Magnetic moments of Y2Fe3Co4C3 (P6/mmm)

The starting structure is that of Y2Co7B3 (P6/mmm), with the Co on one of its sites replaced by Fe, and B replaced by C.

VASP relaxed the atoms and the lattice in PBE, with PBE PAW potentials (C, Fe_pv, Co, Y_sv), a 520 eV cutoff, Gaussian smearing of 0.1 eV and 6×6×2 k-points along the computed cell's own vectors. The spins are collinear and spin–orbit coupling is left out, so no moment has an orbital part. An atom's moment is the part within a sphere round it, so the atoms' moments needn't add up to the cell's. In a test, such moments on V to Ni lay typically 0.2 to 0.4 μB from measured ordered moments. In a test, a search of spin orders like the one below ended with antiparallel spins for three in four known antiferromagnets, and with parallel ones for seven in eight ferromagnets.

Computing times, on virtual CPUs of a shared server
Method | k-points | Work | Runs | Total CPU time
PBE (VASP) | 6×6×2 | 1 cell of 24 atoms, relaxed | 5 | 11 h
A total includes any relaxation, mostly from another method's geometry, and further runs for band edges, spin states, other properties or references, whose cells and meshes can differ.

The PBE formation energy is against the pure elements, each relaxed by the same method, and has no fitted corrections. In a test on known compounds, such values lay typically 0.05 eV per atom from measured enthalpies, and over 0.18 in one case of ten. It doesn't show whether the crystal is stable against other compounds.

Property | Method and value
Net spin moment of the 24-atom cell | PBE gives 11.07 μB
Formation energy | PBE gives −0.089 eV/atom
Volume | PBE gives 11.33 Å³ per atom

In PBE the state given has antiparallel spins that don't cancel, and no gap or one of under 0.1 eV. Its spins started with sizes of 3 μB on Fe and 2.5 μB on Co. The crystal was first relaxed from a start with parallel spins, and two other patterns of signs were then tried at that geometry. The first state is the one given. The nearest other had antiparallel spins that don't cancel, with a net moment of 0.55 μB for this cell, and lay 62 meV per atom of Co or Fe above it. An order that wasn't tried may lie lower. The relaxation kept the symmetry of the atoms and their starting spins. Any distortions of under 0.02 Å were then averaged out.

The crystal is hexagonal, P6/mmm (No. 191), with a = 4.997 Å, c = 12.578 Å. These and the sites are of the conventional cell, and the computed one has 24 atoms.

Element | Site | Position | Spin moment in PBE (μB)
C | 2d | 1/3, 2/3, 1/2 | 0.01
C | 4h | 1/3, 2/3, 0.2693 | −0.04
Fe | 6i | 0, 1/2, 0.1601 | 1.65
Co | 2c | 1/3, 2/3, 0 | 1.56
Co | 6i | 0, 1/2, 0.3843 | −0.16
Y | 1a | 0, 0, 0 | −0.33
Y | 1b | 0, 0, 1/2 | 0.02
Y | 2e | 0, 0, 0.2649 | −0.15